Relaxed structures: Pt3Sn

In Pt3Sn, one Sn atom in 8 was replaced by Y, Er or Lu. All runs used one cell of 32 atoms, in which the atoms and the lattice relaxed.

Pt3Sn (Pm-3m), relaxed in HSE12:
{"group": "Pm-3m", "cell": {"a": 4.009}, "sites": [["Pt", "3c", 0, 0.5, 0.5], ["Sn", "1a", 0, 0, 0]]}

Y substituting for Sn in Pt3Sn (Pm-3m), 1 in 8, relaxed in r2SCAN:
{"group": "Pm-3m", "cell": {"a": 8.068}, "sites": [["Pt", "12i", 0, 0.252, 0.252], ["Pt", "12j", 0.2509, 0.2509, 0.5], ["Sn", "1b", 0.5, 0.5, 0.5], ["Sn", "3c", 0, 0.5, 0.5], ["Sn", "3d", 0, 0, 0.5], ["Y", "1a", 0, 0, 0]]}

Y substituting for Sn in Pt3Sn (Pm-3m), 1 in 8, relaxed in PBEsol:
{"group": "Pm-3m", "cell": {"a": 8.027}, "sites": [["Pt", "12i", 0, 0.2516, 0.2516], ["Pt", "12j", 0.2508, 0.2508, 0.5], ["Sn", "1b", 0.5, 0.5, 0.5], ["Sn", "3c", 0, 0.5, 0.5], ["Sn", "3d", 0, 0, 0.5], ["Y", "1a", 0, 0, 0]]}

Y substituting for Sn in Pt3Sn (Pm-3m), 1 in 8, relaxed in r2SCAN+SOC:
{"group": "Pm-3m", "cell": {"a": 8.064}, "sites": [["Pt", "12i", 0, 0.2521, 0.2521], ["Pt", "12j", 0.2509, 0.2509, 0.5], ["Sn", "1b", 0.5, 0.5, 0.5], ["Sn", "3c", 0, 0.5, 0.5], ["Sn", "3d", 0, 0, 0.5], ["Y", "1a", 0, 0, 0]]}

Y substituting for Sn in Pt3Sn (Pm-3m), 1 in 8, relaxed in HSE06:
{"group": "Pm-3m", "cell": {"a": 8.046}, "sites": [["Pt", "12i", 0, 0.252, 0.252], ["Pt", "12j", 0.251, 0.251, 0.5], ["Sn", "1b", 0.5, 0.5, 0.5], ["Sn", "3c", 0, 0.5, 0.5], ["Sn", "3d", 0, 0, 0.5], ["Y", "1a", 0, 0, 0]]}

Lu substituting for Sn in Pt3Sn (Pm-3m), 1 in 8, relaxed in r2SCAN:
{"group": "Pm-3m", "cell": {"a": 8.057}, "sites": [["Lu", "1a", 0, 0, 0], ["Pt", "12i", 0, 0.2505, 0.2505], ["Pt", "12j", 0.2505, 0.2505, 0.5], ["Sn", "1b", 0.5, 0.5, 0.5], ["Sn", "3c", 0, 0.5, 0.5], ["Sn", "3d", 0, 0, 0.5]]}

Lu substituting for Sn in Pt3Sn (Pm-3m), 1 in 8, relaxed in PBEsol:
{"group": "Pm-3m", "cell": {"a": 8.017}, "sites": [["Lu", "1a", 0, 0, 0], ["Pt", "12i", 0, 0.2502, 0.2502], ["Pt", "12j", 0.2504, 0.2504, 0.5], ["Sn", "1b", 0.5, 0.5, 0.5], ["Sn", "3c", 0, 0.5, 0.5], ["Sn", "3d", 0, 0, 0.5]]}

Lu substituting for Sn in Pt3Sn (Pm-3m), 1 in 8, relaxed in r2SCAN+SOC:
{"group": "Pm-3m", "cell": {"a": 8.052}, "sites": [["Lu", "1a", 0, 0, 0], ["Pt", "12i", 0, 0.2505, 0.2505], ["Pt", "12j", 0.2504, 0.2504, 0.5], ["Sn", "1b", 0.5, 0.5, 0.5], ["Sn", "3c", 0, 0.5, 0.5], ["Sn", "3d", 0, 0, 0.5]]}

Lu substituting for Sn in Pt3Sn (Pm-3m), 1 in 8, relaxed in HSE06:
{"group": "Pm-3m", "cell": {"a": 8.037}, "sites": [["Lu", "1a", 0, 0, 0], ["Pt", "12i", 0, 0.251, 0.251], ["Pt", "12j", 0.2506, 0.2506, 0.5], ["Sn", "1b", 0.5, 0.5, 0.5], ["Sn", "3c", 0, 0.5, 0.5], ["Sn", "3d", 0, 0, 0.5]]}

Lu substituting for Sn in Pt3Sn (Pm-3m), 1 in 8, relaxed in HSE12:
{"group": "Pm-3m", "cell": {"a": 8.026}, "sites": [["Lu", "1a", 0, 0, 0], ["Pt", "12i", 0, 0.2511, 0.2511], ["Pt", "12j", 0.2507, 0.2507, 0.5], ["Sn", "1b", 0.5, 0.5, 0.5], ["Sn", "3c", 0, 0.5, 0.5], ["Sn", "3d", 0, 0, 0.5]]}
